Relaxed structures: ZnS

The amount of P in strained ZnS was varied, by putting it in place of one S atom in cells of 32, 16 and 8 atoms. In each cell the atoms and the lattice normal to the strained plane relaxed.

P substituting for S in ZnS (I-4m2), under -1% of biaxial strain in the (001) plane, 6.25% P, relaxed in PBEsol (VASP):
{"group": "I-42m", "cell": {"a": 10.61, "c": 10.848}, "sites": [["P", "2a", 0, 0, 0], ["S", "2b", 0, 0, 0.5], ["S", "4c", 0, 0.5, 0], ["S", "8i", 0.2493, 0.2493, 0.5007], ["S", "16j", 0.0007, 0.2507, 0.2507], ["Zn", "8i", 0.123, 0.123, 0.1235], ["Zn", "8i", 0.1246, 0.1246, 0.626], ["Zn", "16j", 0.1246, 0.374, 0.8756]]}

P substituting for S in ZnS (I-4m2), under -1% of biaxial strain in the (001) plane, 12.5% P, relaxed in PBEsol (VASP):
{"group": "I-4m2", "cell": {"a": 7.503, "c": 10.888}, "sites": [["P", "2a", 0, 0, 0], ["S", "2b", 0, 0, 0.5], ["S", "4f", 0, 0.5, 0.5008], ["S", "8h", 0.2496, 0.2504, 0.75], ["Zn", "8i", 0, 0.2466, 0.8757], ["Zn", "8i", 0, 0.2505, 0.375]]}

P substituting for S in ZnS (I-4m2), under -1% of biaxial strain in the (001) plane, 25% P, relaxed in PBEsol (VASP):
{"group": "I-42m", "cell": {"a": 5.305, "c": 10.939}, "sites": [["P", "2b", 0, 0, 0.5], ["S", "2a", 0, 0, 0], ["S", "4d", 0, 0.5, 0.25], ["Zn", "8i", 0.2471, 0.2471, 0.3757]]}
